Relaxed structures: Ga2Se3

One point defect at a time was put into Ga2Se3: Se-on-Ga antisite; Se vacancy (3-fold site). The perfect cell has 40 atoms. Its lattice was held, and the atoms relaxed.

Ga2Se3 (I41md), relaxed in HSE06:
{"group": "I4_1md", "cell": {"a": 7.138, "c": 11.198}, "sites": [["Ga", "8b", 0, 0.2673, 0.2498], ["Se", "4a", 0, 0, 0.3738], ["Se", "8b", 0, 0.2516, 0.0334]]}

Ga2Se3 (I41md), relaxed in r2SCAN+rVV10:
{"group": "I4_1md", "cell": {"a": 7.072, "c": 10.95}, "sites": [["Ga", "8b", 0, 0.2671, 0.2503], ["Se", "4a", 0, 0, 0.3791], ["Se", "8b", 0, 0.2546, 0.0303]]}

A neutral Se-on-Ga antisite in Ga2Se3 (I41md), 40-atom cell, spin-polarized, relaxed in HSE06:
40
Lattice="7.1384 7.1384 0 -7.1384 7.1384 0 0 7.1384 11.1983" pbc="T T T"
Ga 0 12.644 0.045
Ga 0 5.658 0.062
Se -3.578 10.714 1.437
Se 3.578 10.714 1.437
Se 0 5.343 2.447
Se 0 8.918 2.414
Se 0 1.74 2.461
Se 0 12.505 2.461
Ga -1.647 3.512 2.825
Ga 1.647 3.512 2.825
Ga -1.662 10.706 2.809
Ga 1.662 10.706 2.809
Se -3.594 7.109 4.224
Se 3.594 7.109 4.224
Se -1.758 10.668 5.226
Se 1.758 10.668 5.226
Se -5.35 10.693 5.256
Se 5.35 10.693 5.256
Ga -3.56 9.017 5.61
Ga 3.56 9.017 5.61
Ga -3.538 12.338 5.61
Ga 3.538 12.338 5.61
Se 0 14.39 7.036
Se 0 6.929 7.081
Se -3.497 8.886 8.031
Se 3.497 8.886 8.031
Se -3.473 12.431 8.036
Se 3.473 12.431 8.036
Ga -5.206 14.135 8.44
Ga 5.206 14.135 8.44
Ga -1.907 14.309 8.419
Ga 1.907 14.309 8.419
Se 0 11.086 9.614
Se 0 17.916 9.801
Se 0 8.945 10.633
Se -1.819 14.397 10.848
Se 1.819 14.397 10.848
Se -5.264 14.178 10.861
Se 5.264 14.178 10.861
Ga 0 16.036 11.195

A neutral Se-on-Ga antisite in Ga2Se3 (I41md), 40-atom cell, spin-polarized, relaxed in PBEsol:
40
Lattice="7.0639 7.0639 0 -7.0639 7.0639 0 0 7.0639 11.0368" pbc="T T T"
Ga 0 5.6 0.038
Ga 0 12.528 0.059
Se -3.535 10.605 1.367
Se 3.535 10.605 1.367
Se 0 1.666 2.434
Se 0 5.295 2.418
Se 0 8.787 2.407
Se 0 12.405 2.468
Ga -1.625 3.447 2.772
Ga 1.625 3.447 2.772
Ga -1.644 10.591 2.769
Ga 1.644 10.591 2.769
Se -3.573 7.031 4.116
Se 3.573 7.031 4.116
Se -5.33 10.581 5.201
Se -1.711 10.55 5.179
Se 1.711 10.55 5.179
Se 5.33 10.581 5.201
Ga -3.529 8.92 5.525
Ga 3.529 8.92 5.525
Ga -3.504 12.207 5.529
Ga 3.504 12.207 5.529
Se 0 14.257 6.884
Se 0 6.805 6.958
Se -3.455 8.825 7.94
Se 3.455 8.825 7.94
Se -3.429 12.27 7.951
Se 3.429 12.27 7.951
Ga -5.149 13.986 8.336
Ga 5.149 13.986 8.336
Ga -1.886 14.163 8.294
Ga 1.886 14.163 8.294
Se 0 11.007 9.369
Se 0 17.749 9.622
Se 0 8.888 10.462
Se -1.833 14.255 10.716
Se 1.833 14.255 10.716
Se -5.181 14.054 10.752
Se 5.181 14.054 10.752
Ga 0 15.88 11.033

A neutral Se-on-Ga antisite in Ga2Se3 (I41md), 40-atom cell, spin-polarized, relaxed in r2SCAN:
40
Lattice="7.1215 7.1215 0 -7.1215 7.1215 0 0 7.1215 11.1041" pbc="T T T"
Ga 0 5.649 0.049
Ga 0 8.872 0
Ga 0 12.611 0.041
Se -3.571 10.678 1.408
Se 3.571 10.678 1.408
Se 0 5.317 2.422
Se 0 8.879 2.412
Se 0 1.705 2.47
Se 0 12.472 2.452
Ga -1.638 3.479 2.8
Ga 1.638 3.479 2.8
Ga -1.657 10.673 2.782
Ga 1.657 10.673 2.782
Se -3.588 7.101 4.171
Se 3.588 7.101 4.171
Se -1.747 10.647 5.194
Se 1.747 10.647 5.194
Se -5.345 10.673 5.226
Se 5.345 10.673 5.226
Ga -3.552 9.003 5.564
Ga 3.552 9.003 5.564
Ga -3.53 12.314 5.557
Ga 3.53 12.314 5.557
Se 0 6.907 7.007
Se 0 14.368 6.958
Se -3.482 8.879 7.98
Se 3.482 8.879 7.98
Se -3.46 12.401 7.978
Se 3.46 12.401 7.978
Ga -1.906 14.287 8.345
Ga 1.906 14.287 8.345
Ga -5.195 14.102 8.374
Ga 5.195 14.102 8.374
Se 0 11.089 9.469
Se 0 17.865 9.701
Se 0 8.974 10.528
Se -5.247 14.132 10.789
Se 5.247 14.132 10.789
Se -1.823 14.363 10.769
Se 1.823 14.363 10.769

A neutral Se-on-Ga antisite in Ga2Se3 (I41md), 40-atom cell, spin-polarized, relaxed in r2SCAN+rVV10:
40
Lattice="7.0717 7.0717 0 -7.0717 7.0717 0 0 7.0717 10.9501" pbc="T T T"
Ga 0 5.599 0.029
Ga 0 8.813 0.002
Ga 0 12.529 0.047
Se -3.542 10.596 1.344
Se 3.542 10.596 1.344
Se 0 1.657 2.445
Se 0 5.274 2.395
Se 0 8.793 2.406
Se 0 12.391 2.448
Ga -1.628 3.438 2.748
Ga 1.628 3.438 2.748
Ga -1.647 10.591 2.743
Ga 1.647 10.591 2.743
Se -3.551 7.051 4.074
Se 3.551 7.051 4.074
Se -1.724 10.576 5.146
Se 1.724 10.576 5.146
Se -5.324 10.592 5.168
Se 5.324 10.592 5.168
Ga -3.525 8.938 5.487
Ga 3.525 8.938 5.487
Ga -3.514 12.23 5.478
Ga 3.514 12.23 5.478
Se 0 14.268 6.82
Se 0 6.875 6.885
Se -3.46 8.837 7.894
Se 3.46 8.837 7.894
Se -3.441 12.306 7.891
Se 3.441 12.306 7.891
Ga -1.89 14.189 8.225
Ga 1.89 14.189 8.225
Ga -5.16 14.015 8.27
Ga 5.16 14.015 8.27
Se 0 11.021 9.267
Se 0 17.746 9.536
Se 0 8.926 10.377
Se -1.824 14.261 10.64
Se 1.824 14.261 10.64
Se -5.198 14.049 10.679
Se 5.198 14.049 10.679

A neutral Se vacancy (3-fold site) in Ga2Se3 (I41md), 40-atom cell, relaxed in HSE06:
39
Lattice="7.1384 7.1384 0 -7.1384 7.1384 0 0 7.1384 11.1983" pbc="T T T"
Ga -0.013 12.779 0.086
Ga -0.417 1.887 0.327
Se 3.532 10.87 1.243
Se -3.526 10.946 1.564
Ga -1.522 3.106 2.325
Se -0.143 5.295 2.42
Se 0.019 9.016 2.38
Se 0.057 12.646 2.523
Ga 1.719 10.798 2.712
Ga -1.572 10.845 2.904
Ga 2.022 4.526 3.101
Se -3.405 6.996 4.12
Se 3.458 6.758 4.264
Se 5.377 10.302 4.849
Se 1.817 10.648 5.14
Se -5.371 10.588 5.255
Se -1.737 10.603 5.333
Ga -3.523 8.895 5.516
Ga 3.48 8.873 5.451
Ga 3.752 12.175 5.462
Ga -3.577 12.155 5.909
Se -0.054 14.082 6.998
Se 0.023 7.15 7.106
Se -3.638 8.847 7.941
Se 3.595 8.88 7.886
Se 3.658 12.395 7.915
Se -3.652 12.463 8.292
Ga 1.904 14.134 8.317
Ga -1.925 14.232 8.435
Ga 5.216 14.253 8.432
Ga -5.281 14.388 8.586
Se -0.189 10.762 9.869
Se 0.062 18.021 9.855
Se 1.747 14.296 10.751
Se -1.832 14.433 10.844
Se 5.208 14.258 10.855
Se -5.511 14.595 11.011
Ga 0.014 16.051 11.147
Ga -0.072 12.698 11.183

A neutral Se vacancy (3-fold site) in Ga2Se3 (I41md), 40-atom cell, relaxed in PBEsol:
39
Lattice="7.0639 7.0639 0 -7.0639 7.0639 0 0 7.0639 11.0368" pbc="T T T"
Ga -0.101 5.524 -0.001
Ga -0.008 12.669 0.094
Ga -0.397 1.888 0.324
Se 3.513 10.809 1.176
Se -3.511 10.83 1.517
Ga -1.48 3.102 2.284
Se -0.182 5.303 2.429
Se 0.03 8.915 2.351
Se 0.054 12.562 2.524
Ga 1.71 10.716 2.66
Ga -1.564 10.743 2.862
Ga 2.021 4.588 3.084
Se -3.359 6.879 4.003
Se 3.472 6.623 4.165
Se 5.348 10.146 4.788
Se 1.76 10.531 5.086
Se -5.359 10.444 5.18
Se -1.688 10.451 5.288
Ga -3.504 8.77 5.406
Ga 3.412 8.755 5.35
Ga 3.73 12.016 5.388
Ga -3.548 11.963 5.86
Se -0.055 13.853 6.849
Se 0.028 7.101 6.964
Se -3.626 8.767 7.829
Se 3.573 8.794 7.77
Se 3.647 12.218 7.834
Se -3.632 12.285 8.237
Ga 1.884 13.948 8.193
Ga -1.902 14.05 8.306
Ga 5.162 14.116 8.311
Ga -5.225 14.236 8.471
Se -0.24 10.678 9.686
Se 0.105 17.872 9.663
Se 1.751 14.147 10.619
Se 5.127 14.127 10.728
Se -1.851 14.325 10.702
Se -5.42 14.48 10.89
Ga 0.025 15.908 10.963

A neutral Se vacancy (3-fold site) in Ga2Se3 (I41md), 40-atom cell, relaxed in r2SCAN:
39
Lattice="7.1215 7.1215 0 -7.1215 7.1215 0 0 7.1215 11.1041" pbc="T T T"
Ga -0.011 12.749 0.084
Ga -0.402 1.883 0.332
Se 3.525 10.835 1.219
Se -3.519 10.901 1.525
Ga -1.508 3.096 2.306
Se -0.151 5.289 2.407
Se 0.023 8.986 2.374
Se 0.052 12.625 2.516
Ga 1.714 10.778 2.691
Ga -1.57 10.815 2.875
Ga 2.018 4.52 3.058
Se -3.389 6.982 4.071
Se 3.446 6.749 4.206
Se 5.374 10.269 4.821
Se 1.805 10.635 5.115
Se -5.37 10.556 5.204
Se -1.728 10.583 5.301
Ga 3.463 8.857 5.404
Ga 3.751 12.148 5.418
Ga -3.516 8.878 5.468
Ga -3.578 12.126 5.852
Se -0.053 14.047 6.922
Se 0.022 7.144 7.029
Se 3.589 8.866 7.832
Se -3.636 8.837 7.889
Se 3.659 12.361 7.865
Se -3.65 12.424 8.231
Ga 1.901 14.098 8.246
Ga -1.923 14.194 8.359
Ga 5.205 14.23 8.362
Ga -5.269 14.356 8.512
Se -0.183 10.731 9.766
Se 0.054 17.976 9.756
Se 1.747 14.255 10.675
Se 5.195 14.228 10.78
Se -1.839 14.398 10.763
Se -5.482 14.558 10.934
Ga -0.079 12.664 11.082
Ga 0.013 16.009 11.052

A neutral Se vacancy (3-fold site) in Ga2Se3 (I41md), 40-atom cell, relaxed in r2SCAN+rVV10:
39
Lattice="7.0717 7.0717 0 -7.0717 7.0717 0 0 7.0717 10.9501" pbc="T T T"
Ga -0.009 12.667 0.088
Ga -0.375 1.879 0.333
Se 3.505 10.768 1.173
Se -3.506 10.802 1.467
Ga -1.483 3.084 2.278
Se -0.172 5.284 2.399
Se 0.029 8.919 2.357
Se 0.043 12.562 2.511
Ga 1.704 10.72 2.655
Ga -1.568 10.74 2.832
Ga 2.008 4.527 3.007
Se -3.369 6.917 3.971
Se 3.435 6.681 4.114
Se 5.348 10.172 4.772
Se -5.357 10.466 5.128
Se 1.776 10.568 5.071
Se -1.708 10.496 5.25
Ga 3.417 8.786 5.322
Ga 3.74 12.054 5.344
Ga -3.503 8.804 5.375
Ga -3.564 12.019 5.783
Se -0.051 13.921 6.784
Se 0.028 7.108 6.899
Se 3.572 8.812 7.736
Se -3.626 8.784 7.789
Se 3.654 12.258 7.781
Ga 1.888 13.98 8.127
Se -3.637 12.32 8.153
Ga -1.906 14.081 8.235
Ga 5.172 14.146 8.247
Ga -5.232 14.261 8.402
Se -0.174 10.659 9.592
Se 0.059 17.862 9.584
Se 1.746 14.152 10.546
Se -1.841 14.31 10.628
Se 5.154 14.143 10.656
Se -5.423 14.47 10.817
Ga -0.09 12.579 10.928
Ga 0.019 15.904 10.89
